Monoclinic Sn3Ge3Se2STe3 from first principles

Sn3Ge3Se2STe3 was derived from SnGeSeTe (Cm; itself made from GeTe by substitution) by replacing 33.3% of the Se by S in an ordered pattern.

How was it computed?
Our DFT code relaxed the cell in PBEsol, with our DFT code's soft PAW datasets, plane waves to 420 eV, Gaussian smearing of 0.02 eV. That geometry also served for the hybrid HSE06@PBE (GPAW). A copy was also relaxed with the machine-learned potential MACE-MPA-0.

Computing times, on virtual CPUs of a shared Intel Xeon (Granite Rapids) server
Method | k-points | One run
PBEsol (our DFT code) | 4×4×4 | 4.6 min on 1 CPU
r2SCAN (our DFT code) | 4×4×4 | 92 s on 2 CPUs
HSE06@PBE (GPAW) | 3×3×2 | not given
MACE-MPA-0 | n/a | under 1 s on 1 CPU
One run is the wall time to compute the 12-atom cell from scratch, at fixed geometry with those k-points, plus any analysis of its bands, orbitals and charges, which differs between methods.

Spin-orbit coupling is left out of the properties listed below, though the crystal holds Te. The formation energy's elemental references include the S8 molecule.

Where are the atoms?
The crystal is monoclinic, Cm (No. 8), with a = 7.199 Å, b = 12.473 Å, c = 7.351 Å, β = 109.1°. Its sites are Ge 4b (0.011, 0.1664, 0.492), 2a (0.512, 0, 0.494); S 2a (0.761, 0, 0.237); Se 4b (0.263, 0.1664, 0.245); Sn 4b (0.029, 0.3383, 0.031), 2a (0.014, 0, 0.031); Te 4b (0.252, 0.3316, 0.713), 2a (0.252, 0, 0.713).

What is known of its stability?
The polar vibrations of monochalcogenides of Ge, Sn or Pb are sensitive to the pseudopotential, the basis and, with a narrow gap or none, the k-mesh. Under one functional, two programs can differ on them by tens of cm⁻¹, and even on whether the cell is stable, so a difference between methods needn't come from the functional. At 0 K, PBEsol finds no imaginary vibration at the zone centre.

What does the calculation predict?
Method | Band gap (eV) | Formation energy (eV/atom) | Volume per atom (Å³) | Bulk modulus (GPa)
PBEsol | 0.20 | −0.260 | 25.98 | 43
HSE06@PBE | 0.29 | n/a | n/a | n/a
MACE-MPA-0 | n/a | −0.262 | 28.24 | 29

The PBEsol gap is so narrow that the bands may be crossed or inverted. r2SCAN in our DFT code disagrees on the band gap, giving 0.60 eV.